Crystal record: CdZn3S3O (Amm2)

This crystal was built from CdZn3O4 (Amm2; itself made from ZnO by substitution) by replacing 75% of the O by S in an ordered pattern.

How was it computed?
Our DFT code relaxed the cell in PBEsol, with our DFT code's soft PAW datasets, plane waves to 420 eV, Gaussian smearing of 0.02 eV. That geometry also served for PBE+U (VASP; U = 7.5 eV on Zn d). A copy was also relaxed with the machine-learned potential SevenNet-l3i5.

Computing times, on virtual CPUs of a shared Intel Xeon (Granite Rapids) server
Method | k-points | One run
PBEsol (our DFT code) | 8×5×5 | 84 s on 1 CPU
PBE+U (VASP) | 8×5×5 | not given
SevenNet-l3i5 | n/a | under 1 s on 1 CPU
One run is the wall time to compute the 8-atom cell from scratch, at fixed geometry with those k-points, plus any analysis of its bands, orbitals and charges, which differs between methods.

The formation energy's elemental references include the S8 molecule.

Where are the atoms?
The crystal is orthorhombic (Amm2). Its primitive cell in POSCAR format:
CdZn3S3O
1.0
3.7112 0 0
0 4.6563 4.4495
0 -4.6563 4.4495
S O Zn Cd
3 1 3 1
Direct
0.5 0.7827 0.1755
0.5 0.1755 0.7827
0 0.3383 0.3383
0 0.6871 0.6871
0.5 0.7944 0.7944
0 0.6917 0.3636
0 0.3636 0.6917
0.5 0.1666 0.1666

Cd has 4 S at 2.40 to 2.48 Å.

What does the calculation predict?
Property | Method and value
Band gap (eV) | PBEsol gives 0.27, PBE+U gives 0.62
Formation energy (eV/atom) | PBEsol gives −0.767, SevenNet-l3i5 gives −0.758
Volume per atom (Å³) | PBEsol gives 19.22, SevenNet-l3i5 gives 20.33
Bulk modulus (GPa) | SevenNet-l3i5 gives 62
Harmonic-mean electron mass (m_e) | PBE+U gives 0.182
Harmonic-mean hole mass (m_e) | PBE+U gives 0.39

The PBEsol gap is so narrow that the bands may be crossed or inverted.

What is known of its stability?
At 0 K, PBEsol finds almost no stiffness against one strain. Its PBEsol energy of mixing from CdZn3O4 and CdZn3S4 in the Amm2 structure is +98 meV/atom.